Relaxed structures: GaSb

Biaxial strain was applied to GaSb in the (001) plane. Positive strain is tensile. The atoms and the rest of the lattice relaxed, so that the only stress is the imposed one.

GaSb (F-43m), relaxed in optB88-vdW (VASP):
{"group": "F-43m", "cell": {"a": 6.203}, "sites": [["Ga", "4a", 0, 0, 0], ["Sb", "4d", 0.25, 0.25, 0.75]]}

GaSb (F-43m), -0.8% biaxial strain in the (001) plane, relaxed in r2SCAN (VASP):
{"group": "I-4m2", "cell": {"a": 4.302, "c": 6.175}, "sites": [["Ga", "2a", 0, 0, 0], ["Sb", "2c", 0, 0.5, 0.25]]}

GaSb (F-43m), -0.8% biaxial strain in the (001) plane, relaxed in PBEsol (Quantum ESPRESSO):
{"group": "I-4m2", "cell": {"a": 4.285, "c": 6.144}, "sites": [["Ga", "2a", 0, 0, 0], ["Sb", "2c", 0, 0.5, 0.25]]}

GaSb (F-43m), -0.8% biaxial strain in the (001) plane, relaxed in LDA (SIESTA):
{"group": "I-4m2", "cell": {"a": 4.27, "c": 6.13}, "sites": [["Ga", "2a", 0, 0, 0], ["Sb", "2c", 0, 0.5, 0.25]]}

GaSb (F-43m), -1.6% biaxial strain in the (001) plane, relaxed in r2SCAN (VASP):
{"group": "I-4m2", "cell": {"a": 4.267, "c": 6.216}, "sites": [["Ga", "2a", 0, 0, 0], ["Sb", "2c", 0, 0.5, 0.25]]}

GaSb (F-43m), -1.6% biaxial strain in the (001) plane, relaxed in PBEsol (Quantum ESPRESSO):
{"group": "I-4m2", "cell": {"a": 4.251, "c": 6.189}, "sites": [["Ga", "2a", 0, 0, 0], ["Sb", "2c", 0, 0.5, 0.25]]}

GaSb (F-43m), -1.6% biaxial strain in the (001) plane, relaxed in LDA (SIESTA):
{"group": "I-4m2", "cell": {"a": 4.235, "c": 6.174}, "sites": [["Ga", "2a", 0, 0, 0], ["Sb", "2c", 0, 0.5, 0.25]]}

GaSb (F-43m), -2.4% biaxial strain in the (001) plane, relaxed in r2SCAN (VASP):
{"group": "I-4m2", "cell": {"a": 4.233, "c": 6.257}, "sites": [["Ga", "2a", 0, 0, 0], ["Sb", "2c", 0, 0.5, 0.25]]}

GaSb (F-43m), -2.4% biaxial strain in the (001) plane, relaxed in optB88-vdW (VASP):
{"group": "I-4m2", "cell": {"a": 4.281, "c": 6.335}, "sites": [["Ga", "2a", 0, 0, 0], ["Sb", "2c", 0, 0.5, 0.25]]}

GaSb (F-43m), -2.4% biaxial strain in the (001) plane, relaxed in LDA (SIESTA):
{"group": "I-4m2", "cell": {"a": 4.201, "c": 6.217}, "sites": [["Ga", "2a", 0, 0, 0], ["Sb", "2c", 0, 0.5, 0.25]]}

GaSb (F-43m), -2.4% biaxial strain in the (001) plane, other dimensions held, relaxed in r2SCAN (VASP):
{"group": "I-4m2", "cell": {"a": 4.233, "c": 6.133}, "sites": [["Ga", "2a", 0, 0, 0], ["Sb", "2c", 0, 0.5, 0.25]]}

GaSb (F-43m), -2.4% biaxial strain in the (001) plane, other dimensions held, relaxed in PBEsol (Quantum ESPRESSO):
{"group": "I-4m2", "cell": {"a": 4.216, "c": 6.109}, "sites": [["Ga", "2a", 0, 0, 0], ["Sb", "2c", 0, 0.5, 0.25]]}

GaSb (F-43m), -2.4% biaxial strain in the (001) plane, other dimensions held, relaxed in LDA (SIESTA):
{"group": "I-4m2", "cell": {"a": 4.201, "c": 6.087}, "sites": [["Ga", "2a", 0, 0, 0], ["Sb", "2c", 0, 0.5, 0.25]]}
